Orthorhombic HfScNi4Si4 from first principles

This crystal was derived from ScNi2Si2 (I4/mmm) by replacing 50% of the Sc by Hf in an ordered pattern.

Structure relaxed by PBEsol in the program VASP. Relaxed separately: the machine-learned potential PET-OMAD-S.

Computing times, on virtual CPUs of a shared Intel Xeon server
Method | k-points | One run
PBEsol (VASP) | 6×7×7 | 3.2 min on 1 CPU
PET-OMAD-S | n/a | under 1 s on 1 CPU
One run is the wall time to compute the 10-atom cell from scratch, at fixed geometry with those k-points, plus any analysis of its bands, orbitals and charges, which differs between methods.

The properties listed below are for a state with no moment on Ni. The thermal expansion is from quasi-harmonic theory to first order, for the perfect crystal. Against 85 measured crystals, PBEsol's mean coefficient was typically 8% off in insulators and 12% in metals, mostly too low, and one time in ten a quarter off or more. The phonons were computed in supercells, with k-meshes of their own and a smearing of 0.3 eV. The learned potential's expansion is only a rough guide: typically 10% off PBEsol's, and at times a third or more. A metal's electrons add a small part, which the learned potential leaves out. The heat capacity is that of harmonic phonons and any free electrons at the static lattice, with the work of expansion. Against 97 measured crystals, PBEsol's heat capacity was typically 1.5% off, and one time in ten 5% or more.

data_HfScNi4Si4
_symmetry_space_group_name_H-M 'Cmmm'
_symmetry_Int_Tables_number 65
_cell_length_a 5.293
_cell_length_b 9.568
_cell_length_c 5.283
_cell_angle_alpha 90
_cell_angle_beta 90
_cell_angle_gamma 90
loop_
_atom_site_label
_atom_site_fract_x
_atom_site_fract_y
_atom_site_fract_z
Si1 0 0.1203 0.5
Si2 0 0.3805 0
Hf1 0 0 0
Sc1 0 0.5 0.5
Ni1 0.25 0.25 0.2482

Method | Formation energy (eV/atom) | Volume per atom (Å³) | Mean linear thermal expansion coefficient at 300 K (10⁻⁶/K) | Heat capacity at constant pressure at 300 K (J/(K·mol of atoms))
PBEsol | −0.847 | 13.38 | 9.21 | 22.4
PET-OMAD-S | n/a | 13.39 | 10.71 | 22.2

It has no band gap in PBEsol, and the states at the Fermi level are mainly Ni d.

At 0 K, PBEsol finds no imaginary vibration at the zone centre.